Relaxed structures: TiRu6Al5

Films of TiRu6Al5 with (010) faces were cut to different thicknesses. Each has the bulk's composition, and bare surfaces. Indices refer to the conventional cell of the ordered crystal (Cmmm). On the cubic axes of the simpler crystal in which Al and Ti aren't told apart, (010) is of the type {110}. The in-plane lattice was held at the bulk's, and all atoms relaxed.

The (010) surface of TiRu6Al5 (Cmmm), 6.3 Å film, relaxed in r2SCAN:
12
Lattice="4.243 0.0012 0 -0.0017 5.9981 0 0 0 17.253" pbc="T T F"
Al 0 0 6.533
Ru 2.121 1.512 6.53
Ru 2.12 4.487 6.53
Al -0.001 2.999 6.564
Ti 2.121 0.001 8.627
Ru 0 1.505 8.627
Al 2.121 3 8.627
Ru -0.001 4.493 8.627
Al 0 0 10.72
Ru 2.121 1.512 10.723
Al -0.001 2.999 10.689
Ru 2.12 4.487 10.723

The (010) surface of TiRu6Al5 (Cmmm), 6.3 Å film, relaxed in PBEsol:
12
Lattice="4.2313 0.0012 0 -0.0017 5.978 0 0 0 17.253" pbc="T T F"
Al 0 0 6.517
Al -0.001 2.989 6.538
Ru 2.115 1.506 6.555
Ru 2.114 4.473 6.555
Ti 2.116 0.001 8.627
Ru 0 1.499 8.627
Al 2.115 2.99 8.627
Ru -0.001 4.479 8.627
Al 0 0 10.736
Ru 2.115 1.506 10.698
Al -0.001 2.989 10.715
Ru 2.114 4.473 10.698

The (010) surface of TiRu6Al5 (Cmmm), 12.7 Å film, relaxed in r2SCAN:
24
Lattice="4.243 0.0012 0 -0.0017 5.9981 0 0 0 23.5837" pbc="T T F"
Al 0 0 6.527
Ru 2.121 1.506 6.518
Ru 2.12 4.493 6.518
Al -0.001 2.999 6.555
Ti 2.121 0.001 8.591
Ru 0 1.515 8.631
Al 2.121 3 8.624
Ru -0.001 4.483 8.631
Al 0 0 10.719
Al -0.001 2.999 10.727
Ru 2.121 1.506 10.752
Ru 2.12 4.493 10.752
Ru 0 1.506 12.832
Ru -0.001 4.492 12.832
Al 2.121 0.001 12.865
Al 2.121 3 12.856
Ti 0 0 14.993
Ru 2.121 1.516 14.952
Al -0.001 2.999 14.96
Ru 2.12 4.484 14.952
Al 2.121 3 17.029
Al 2.121 0.001 17.057
Ru 0 1.506 17.066
Ru -0.001 4.492 17.066

The (010) surface of TiRu6Al5 (Cmmm), 12.7 Å film, relaxed in PBEsol:
24
Lattice="4.2313 0.0012 0 -0.0017 5.978 0 0 0 23.5837" pbc="T T F"
Al 0 0 6.522
Ru 2.115 1.499 6.549
Al -0.001 2.989 6.537
Ru 2.114 4.48 6.549
Ti 2.116 0.001 8.604
Ru 0 1.511 8.637
Al 2.115 2.99 8.643
Ru -0.001 4.467 8.637
Al 0 0 10.714
Al -0.001 2.989 10.731
Ru 2.115 1.499 10.759
Ru 2.114 4.48 10.759
Ru 0 1.498 12.825
Ru -0.001 4.48 12.825
Al 2.116 0.001 12.869
Al 2.115 2.99 12.853
Ru 2.115 1.512 14.947
Al -0.001 2.989 14.941
Ru 2.114 4.467 14.947
Ti 0 0 14.98
Ru 0 1.498 17.035
Al 2.115 2.99 17.047
Ru -0.001 4.48 17.035
Al 2.116 0.001 17.062

The (010) surface of TiRu6Al5 (Cmmm), 19.0 Å film, relaxed in r2SCAN:
36
Lattice="4.243 0.0012 0 -0.0017 5.9981 0 0 0 29.9144" pbc="T T F"
Al 0 0 6.52
Ru 2.121 1.505 6.506
Al -0.001 2.999 6.549
Ru 2.12 4.494 6.506
Ti 2.121 0.001 8.582
Ru 0 1.514 8.622
Al 2.121 3 8.619
Ru -0.001 4.485 8.622
Al 0 0 10.708
Ru 2.121 1.501 10.747
Al -0.001 2.999 10.711
Ru 2.12 4.498 10.747
Ru 0 1.507 12.818
Al 2.121 3 12.843
Ru -0.001 4.491 12.818
Al 2.121 0.001 12.866
Ti 0 0 14.957
Ru 2.121 1.528 14.957
Al -0.001 2.999 14.957
Ru 2.12 4.471 14.957
Al 2.121 0.001 17.048
Ru 0 1.507 17.097
Al 2.121 3 17.071
Ru -0.001 4.491 17.097
Al 0 0 19.206
Ru 2.121 1.501 19.167
Al -0.001 2.999 19.203
Ru 2.12 4.498 19.167
Ti 2.121 0.001 21.333
Ru 0 1.514 21.293
Al 2.121 3 21.295
Ru -0.001 4.485 21.293
Al 0 0 23.395
Ru 2.121 1.505 23.409
Al -0.001 2.999 23.365
Ru 2.12 4.494 23.409

The (010) surface of TiRu6Al5 (Cmmm), 19.0 Å film, relaxed in PBEsol:
36
Lattice="4.2313 0.0012 0 -0.0017 5.978 0 0 0 29.9144" pbc="T T F"
Al 0 0 6.522
Ru 2.115 1.498 6.543
Al -0.001 2.989 6.54
Ru 2.114 4.481 6.543
Ti 2.116 0.001 8.601
Ru 0 1.509 8.635
Al 2.115 2.99 8.641
Ru -0.001 4.469 8.635
Al 0 0 10.716
Al -0.001 2.989 10.724
Ru 2.115 1.495 10.756
Ru 2.114 4.484 10.756
Ru 0 1.502 12.823
Al 2.115 2.99 12.847
Ru -0.001 4.476 12.823
Al 2.116 0.001 12.875
Ti 0 0 14.957
Ru 2.115 1.524 14.957
Al -0.001 2.989 14.957
Ru 2.114 4.455 14.957
Al 2.116 0.001 17.039
Ru 0 1.502 17.091
Al 2.115 2.99 17.068
Ru -0.001 4.476 17.091
Al 0 0 19.198
Ru 2.115 1.495 19.158
Al -0.001 2.989 19.19
Ru 2.114 4.484 19.158
Ti 2.116 0.001 21.314
Ru 0 1.509 21.279
Al 2.115 2.99 21.273
Ru -0.001 4.469 21.279
Al 0 0 23.393
Ru 2.115 1.498 23.372
Al -0.001 2.989 23.374
Ru 2.114 4.481 23.372
